Relaxed structures: Ge9Si5

One point defect at a time was put into Ge9Si5: Ge vacancy (site 1 of 9); Si-on-Ge antisite (site 8 of 9); Si interstitial. The perfect cell has 42 atoms. Its lattice was held, and the atoms relaxed.

A neutral Ge vacancy (site 1 of 9) in Ge9Si5 (Cm), 42-atom cell, spin-polarized, relaxed in r2SCAN:
41
Lattice="3.6184 0 -8.964 -8.5979 -5.923 -0.0017 -8.5979 5.923 -0.0017" pbc="T T T"
Ge -6.369 -3.949 -8.668
Ge -6.196 0.217 -8.719
Ge -6.196 3.732 -8.719
Si -10.437 -1.99 -7.695
Si -1.84 0.016 -7.694
Si -10.4 1.974 -7.646
Ge -3.234 1.974 -7.405
Ge -3.15 -1.973 -7.341
Ge -11.748 -0.001 -7.343
Ge -7.23 -3.949 -6.377
Ge -7.19 0.028 -6.444
Ge -7.19 3.921 -6.444
Ge -8.634 -1.969 -6.089
Ge -0.036 -0.005 -6.087
Ge -8.607 1.974 -6.028
Si -4.104 -1.96 -5.113
Si -12.702 -0.014 -5.115
Si -4.111 1.974 -5.146
Si -5.38 -3.949 -4.826
Si -5.417 0.016 -4.812
Si -5.417 3.933 -4.812
Si -9.54 -1.959 -3.852
Si -0.942 -0.015 -3.85
Si -9.531 1.974 -3.79
Ge -2.3 -1.983 -3.51
Ge -10.898 0.009 -3.511
Ge -2.281 1.974 -3.545
Ge -6.306 -3.949 -2.606
Ge -6.352 0.034 -2.57
Ge -6.352 3.915 -2.57
Ge -7.708 -1.976 -2.291
Ge 0.89 0.001 -2.289
Ge -7.825 1.974 -2.063
Si -3.182 1.974 -1.287
Si -3.126 -1.999 -1.244
Si -11.724 0.025 -1.246
Ge -13.095 -1.959 -0.939
Ge -4.497 -0.016 -0.937
Ge -13.103 1.974 -0.927
Ge -8.598 -1.925 -0.013
Ge -8.598 5.874 -0.013

A neutral Ge vacancy (site 1 of 9) in Ge9Si5 (Cm), 42-atom cell, spin-polarized, relaxed in PBEsol:
41
Lattice="3.6125 0 -8.9597 -8.5879 -5.9179 -0.0033 -8.5879 5.9179 -0.0033" pbc="T T T"
Ge -6.364 -3.945 -8.684
Ge -6.13 0.317 -8.723
Ge -6.13 3.629 -8.723
Si -10.443 -1.996 -7.714
Si -1.855 0.023 -7.711
Si -10.38 1.973 -7.622
Ge -3.3 1.973 -7.507
Ge -3.152 -1.973 -7.34
Ge -11.739 0 -7.343
Ge -7.182 0.023 -6.468
Ge -7.182 3.922 -6.468
Ge -7.226 -3.945 -6.384
Ge -8.639 -1.972 -6.099
Ge -0.051 -0.001 -6.096
Ge -8.585 1.973 -5.988
Si -4.122 1.973 -5.199
Si -4.099 -1.957 -5.106
Si -12.687 -0.016 -5.109
Si -5.372 -3.945 -4.826
Si -5.42 0.017 -4.815
Si -5.42 3.929 -4.815
Si -9.535 -1.955 -3.857
Si -0.947 -0.018 -3.853
Si -9.478 1.973 -3.728
Ge -2.29 1.973 -3.576
Ge -2.29 -1.994 -3.498
Ge -10.878 0.021 -3.502
Ge -6.297 -3.945 -2.6
Ge -6.357 0.062 -2.572
Ge -6.357 3.883 -2.572
Ge -7.698 -1.966 -2.294
Ge 0.89 -0.007 -2.291
Ge -7.838 1.973 -1.866
Si -3.188 1.973 -1.307
Si -3.099 -2.003 -1.226
Si -11.687 0.03 -1.23
Ge -13.075 -1.944 -0.953
Ge -4.487 -0.028 -0.949
Ge -13.079 1.973 -0.915
Ge -8.605 -1.901 -0.015
Ge -8.605 5.846 -0.015

A neutral Si-on-Ge antisite (site 8 of 9) in Ge9Si5 (Cm), 42-atom cell, relaxed in r2SCAN:
42
Lattice="3.6184 0 -8.964 -8.5979 -5.923 -0.0017 -8.5979 5.923 -0.0017" pbc="T T T"
Ge -6.362 -3.949 -8.667
Ge -6.362 0 -8.667
Ge -6.358 3.949 -8.652
Si -10.405 -1.974 -7.684
Si -1.805 0.002 -7.67
Si -10.403 1.972 -7.671
Ge -3.139 -1.974 -7.34
Ge -11.742 -0.002 -7.338
Ge -3.144 1.977 -7.336
Ge -7.22 -3.951 -6.373
Ge -7.22 0.002 -6.373
Ge -7.219 3.949 -6.359
Ge -8.628 -1.974 -6.066
Ge -0.031 -0.001 -6.052
Ge -8.629 1.975 -6.054
Si -4.085 -1.974 -5.122
Si -12.686 -0.002 -5.117
Si -4.088 1.976 -5.115
Si -5.378 -3.948 -4.826
Si -5.378 -0.001 -4.826
Si -5.389 3.949 -4.789
Si -9.544 -1.974 -3.846
Si -0.938 -0.005 -3.833
Si -9.536 1.98 -3.835
Ge -2.289 -1.974 -3.507
Ge -10.882 0.004 -3.511
Ge -2.284 1.971 -3.51
Ge -6.312 -3.954 -2.613
Ge -6.312 0.005 -2.613
Si -6.312 3.949 -2.611
Ge -7.712 -1.974 -2.299
Ge -7.688 2.005 -2.3
Ge -7.688 5.893 -2.3
Si -3.18 -1.974 -1.268
Si -11.785 -0.004 -1.28
Si -3.188 1.979 -1.278
Ge -13.141 -1.974 -0.965
Ge -4.515 0.001 -0.936
Ge -13.113 1.974 -0.937
Ge -8.585 -1.974 -0.014
Ge -17.18 -0.003 -0.021
Ge -8.583 1.977 -0.019

A neutral Si-on-Ge antisite (site 8 of 9) in Ge9Si5 (Cm), 42-atom cell, relaxed in PBEsol:
42
Lattice="3.6125 0 -8.9597 -8.5879 -5.9179 -0.0033 -8.5879 5.9179 -0.0033" pbc="T T T"
Ge -6.357 -3.945 -8.666
Ge -6.357 0 -8.666
Ge -6.353 3.945 -8.649
Si -10.394 -1.973 -7.683
Si -1.803 0.003 -7.666
Si -10.391 1.97 -7.669
Ge -3.134 -1.973 -7.337
Ge -11.729 -0.003 -7.335
Ge -3.141 1.975 -7.332
Ge -7.211 -3.948 -6.37
Ge -7.211 0.003 -6.37
Ge -7.21 3.945 -6.354
Ge -8.619 -1.973 -6.064
Ge -8.62 1.973 -6.051
Ge -0.032 -0.001 -6.048
Si -4.081 -1.973 -5.121
Si -12.672 -0.002 -5.117
Si -4.084 1.974 -5.113
Si -5.369 -3.945 -4.827
Si -5.369 -0.001 -4.827
Si -5.379 3.945 -4.788
Si -9.537 -1.973 -3.847
Si -0.941 -0.006 -3.83
Si -9.529 1.978 -3.834
Ge -2.291 -1.973 -3.504
Ge -10.872 0.004 -3.511
Ge -2.284 1.969 -3.507
Ge -6.304 -3.95 -2.616
Ge -6.304 0.005 -2.616
Si -6.304 3.945 -2.614
Ge -7.705 -1.973 -2.303
Ge -7.679 2.004 -2.305
Ge -7.679 5.886 -2.305
Si -3.178 -1.973 -1.266
Si -11.774 -0.005 -1.281
Si -3.186 1.978 -1.278
Ge -13.129 -1.973 -0.968
Ge -4.512 0.001 -0.935
Ge -13.1 1.972 -0.938
Ge -8.573 -1.973 -0.017
Ge -17.158 -0.003 -0.025
Ge -8.57 1.975 -0.022

A neutral Si interstitial in Ge9Si5 (Cm), 42-atom cell, relaxed in r2SCAN (doubtful: the result may have an error that comes from the set-up or the analysis):
43
Lattice="3.6184 0 -8.964 -8.5979 -5.923 -0.0017 -8.5979 5.923 -0.0017" pbc="T T T"
Ge -13.502 0.046 -8.884
Ge -6.403 0.046 -8.658
Ge -6.374 -3.857 -8.608
Ge -6.374 3.949 -8.608
Si -1.864 0.046 -7.661
Si -10.417 -1.943 -7.647
Si -10.417 2.035 -7.647
Ge -3.175 -1.934 -7.335
Ge -3.175 2.026 -7.335
Ge -11.673 0.046 -7.228
Ge -7.255 0.046 -6.374
Ge -7.256 -3.893 -6.327
Ge -7.256 3.985 -6.327
Ge -0.052 0.046 -6.1
Ge -8.654 -1.921 -6.042
Ge -8.654 2.012 -6.042
Si -4.166 -1.939 -5.153
Si -4.166 2.031 -5.153
Si -12.726 0.046 -5.076
Si -5.413 -3.909 -4.813
Si -5.423 0.046 -4.84
Si -5.413 4 -4.813
Si -0.979 0.046 -3.87
Si -9.585 -1.902 -3.844
Si -9.585 1.994 -3.844
Ge -2.35 -1.978 -3.574
Ge -2.35 2.07 -3.574
Ge -10.931 0.046 -3.484
Ge -6.326 -3.877 -2.601
Ge -6.386 0.046 -2.649
Ge -6.326 3.969 -2.601
Ge -7.688 -5.877 -2.312
Ge -7.761 -1.934 -2.306
Ge -7.761 2.025 -2.306
Si -1.788 0.046 -1.604
Si -3.214 -1.929 -1.27
Si -11.819 0.046 -1.256
Si -3.214 2.021 -1.27
Ge -13.154 -1.907 -0.91
Ge -4.627 0.046 -0.939
Ge -13.154 1.999 -0.91
Ge -8.598 -1.898 -0.019
Ge -8.598 1.99 -0.019

A neutral Si interstitial in Ge9Si5 (Cm), 42-atom cell, relaxed in PBEsol (doubtful: the result may have an error that comes from the set-up or the analysis):
43
Lattice="3.6125 0 -8.9597 -8.5879 -5.9179 -0.0033 -8.5879 5.9179 -0.0033" pbc="T T T"
Ge -13.467 0.046 -8.87
Ge -6.37 -3.858 -8.624
Ge -6.397 0.046 -8.649
Ge -6.37 3.95 -8.624
Si -1.859 0.046 -7.66
Si -10.403 -1.945 -7.638
Si -10.403 2.037 -7.638
Ge -3.169 -1.931 -7.327
Ge -3.169 2.023 -7.327
Ge -11.644 0.046 -7.205
Ge -7.245 0.046 -6.365
Ge -7.239 -3.889 -6.333
Ge -7.239 3.981 -6.333
Ge -0.043 0.046 -6.11
Ge -8.64 -1.921 -6.037
Ge -8.64 2.013 -6.037
Si -4.157 -1.933 -5.146
Si -12.714 0.046 -5.067
Si -4.157 2.025 -5.146
Si -5.399 -3.905 -4.814
Si -5.408 0.046 -4.843
Si -5.399 3.997 -4.814
Si -0.982 0.046 -3.898
Si -9.575 -1.903 -3.841
Si -9.575 1.995 -3.841
Ge -2.346 -1.969 -3.561
Ge -2.346 2.061 -3.561
Ge -10.917 0.046 -3.483
Ge -6.372 0.046 -2.66
Ge -6.334 -3.873 -2.613
Ge -6.334 3.965 -2.613
Ge -7.702 -5.872 -2.313
Ge -7.751 -1.926 -2.31
Ge -7.751 2.018 -2.31
Si -1.796 0.046 -1.587
Si -3.239 -1.957 -1.27
Si -11.798 0.046 -1.257
Si -3.239 2.048 -1.27
Ge -13.16 -1.888 -0.911
Ge -4.617 0.046 -0.945
Ge -13.16 1.979 -0.911
Ge -8.583 -1.897 -0.023
Ge -8.582 1.988 -0.023
